Computed properties of TiTaNb5N7 (I4mm)

The starting structure is that of NbN (Fm-3m), with 1/7 of the Nb replaced by Ta and 1/7 of the Nb replaced by Ti in one ordered arrangement.

Method
The geometry is from PBE (VASP, 520 eV cutoff) under symmetry constraints. Values from the machine-learned potential PET-OMat-S follow a separate relaxation.

Computing times, on virtual CPUs of a shared server
Method | k-points | One run
PBE (VASP) | 10×10×10 | 3.6 min on 8 CPUs
r2SCAN (VASP) | 10×10×10 | 3.6 min on 12 CPUs
PET-OMat-S | n/a | under 1 s on 1 CPU
One run is the wall time to compute the 14-atom cell from scratch, at fixed geometry with those k-points, plus any analysis of its bands, orbitals and charges, which differs between methods.

The density of states is a broadened average over interpolated bands, and can be 20% or more from the value at the Fermi level itself. The k-mesh alone can make changes of about 3% in the density of states, so its trend here is hardly resolved.

Structure
The crystal is tetragonal, I4mm (No. 107), with a = 3.092 Å, c = 31.173 Å. Its sites are N 2a (0, 0, 0.9979), 2a (0, 0, 0.5763), 2a (0, 0, 0.1429), 2a (0, 0, 0.7089), 2a (0, 0, 0.2888), 2a (0, 0, 0.8524), 2a (0, 0, 0.4330); Ti 2a (0, 0, 0.6426); Nb 2a (0, 0, 0.0711), 2a (0, 0, 0.2145), 2a (0, 0, 0.7788), 2a (0, 0, 0.9255), 2a (0, 0, 0.5061); Ta 2a (0, 0, 0.3610).

Properties
Method | Formation energy (eV/atom) | Volume per atom (Å³) | Bulk modulus (GPa) | Density of states within 0.4 eV of E_F (states/eV per atom)
PBE | −1.112 | 10.64 | n/a | 0.45
PET-OMat-S | −1.089 | 10.83 | 293 | n/a

It has no band gap in PBE.

Stability
At 0 K, PET-OMat-S finds it unstable, with imaginary vibration in a supercell of 56 atoms (down to 72i cm⁻¹).